Relaxed structures: K6NI3

In K6NI3, every I atom was replaced by Cl or Br. Each began in the structure of K6NI3, and the atoms and the lattice relaxed within its symmetry.

K6NBr3 (Fm-3m), held on the lattice of K6NI3, relaxed in PBEsol (VASP):
{"group": "Fm-3m", "cell": {"a": 11.933}, "sites": [["Br", "4a", 0, 0, 0], ["Br", "8c", 0.25, 0.25, 0.25], ["K", "24e", 0, 0, 0.2759], ["N", "4b", 0, 0, 0.5]]}
